In4HgSeS2 (P2/m)

This crystal was built from In4HgSeTe2 (P2/m) by replacing Te by S.

How was it computed?
VASP relaxed the cell in r2SCAN, with PBE PAW potentials (S, Se, In_d, Hg), a 450 eV cutoff, Gaussian smearing of 0.1 eV. A copy was also relaxed with PBEsol (GPAW) and the machine-learned potential PET-MAD-S 1.6.

Computing times, on virtual CPUs of a shared AMD EPYC server
Method | k-points | One run
r2SCAN (VASP) | 6×9×5 | not given
r2SCAN (GPAW) | 6×9×5 | 6.7 min on 8 CPUs
PBEsol (GPAW) | 6×9×5 | 4.2 min on 6 CPUs
PET-MAD-S 1.6 | n/a | under 1 s on 1 CPU
One run is the wall time to compute the 8-atom cell from scratch, at fixed geometry with those k-points, plus any analysis of its bands, orbitals and charges, which differs between methods.

The formation energy's elemental references include the S8 molecule. The density of states is a broadened average over interpolated bands, and can be 20% or more from the value at the Fermi level itself.

Where are the atoms?
data_In4HgSeS2
_symmetry_space_group_name_H-M 'P2/m'
_symmetry_Int_Tables_number 10
_cell_length_a 6.996
_cell_length_b 4.011
_cell_length_c 7.338
_cell_angle_alpha 90
_cell_angle_beta 108.86
_cell_angle_gamma 90
loop_
_atom_site_label
_atom_site_fract_x
_atom_site_fract_y
_atom_site_fract_z
Se1 0.5 0.5 0
In1 0.241 0 0.7447
In2 0.2507 0.5 0.2652
S1 0 0.5 0.5
S2 0.5 0 0.5
Hg1 0 0 0

What is known of its stability?
At 0 K, PET-MAD-S 1.6 finds no imaginary vibration in a supercell of 16 atoms.

What does the calculation predict?
Property | Method and value
Formation energy (eV/atom) | r2SCAN gives −0.411, PBEsol gives −0.340, PET-MAD-S 1.6 gives −0.422
Volume per atom (Å³) | r2SCAN gives 24.36, PBEsol gives 23.40, PET-MAD-S 1.6 gives 24.38
Bulk modulus (GPa) | PET-MAD-S 1.6 gives 46
Density of states within 0.4 eV of E_F (states/eV per atom) | r2SCAN gives 0.34, PBEsol gives 0.36

It has no band gap in r2SCAN.